Monoclinic Zr6P3Se4S2 from first principles

Zr6P3Se4S2 was derived from Hf2PSe2 (R-3m) by replacing 33.3% of the Se by S in an ordered pattern, then replacing Hf by Zr.

r2SCAN+D3(BJ): meta-GGA DFT (VASP), gave the structure
rev-vdW-DF2: plane-wave DFT (VASP), relaxed for itself
BEEF-vdW: plane-wave DFT (VASP), relaxed for itself

Computing times, on virtual CPUs of a shared Intel Xeon server
Method | k-points | One run
r2SCAN+D3(BJ) (VASP) | 6×6×3 | 3.7 min on 8 CPUs
rev-vdW-DF2 (VASP) | 6×6×3 | 2.1 min on 12 CPUs
BEEF-vdW (VASP) | 6×6×3 | 3.2 min on 16 CPUs
One run is the wall time to compute the 15-atom cell from scratch, at fixed geometry with those k-points, plus any analysis of its bands, orbitals and charges, which differs between methods.

The formation energy's elemental references include orthorhombic P and the S8 molecule. BEEF-vdW is a GGA with nonlocal correlation for dispersion forces, fitted with surface chemistry in mind. The density of states is a broadened average over interpolated bands, and can be 20% or more from the value at the Fermi level itself.

Method | Formation energy (eV/atom) | Volume per atom (Å³) | Density of states within 0.4 eV of E_F (states/eV per atom)
r2SCAN+D3(BJ) | −1.627 | 21.82 | 0.31
rev-vdW-DF2 | −1.468 | 21.69 | 0.33
BEEF-vdW | −1.405 | 23.18 | 0.33

It has no band gap in r2SCAN+D3(BJ), and the states at the Fermi level are mainly Zr d.

{"space_group": "C2/m (No. 12)", "abc_angstrom": [6.425, 11.132, 9.39], "angles": [90, 102.89, 90], "sites": [["P", "4g", 0, 0.3321, 0], ["P", "2a", 0, 0, 0], ["S", "4i", 0.2275, 0, 0.6748], ["Se", "8j", 0.2786, 0.1663, 0.3434], ["Zr", "8j", 0.3863, 0.3351, 0.168], ["Zr", "4i", 0.3914, 0, 0.1674]]}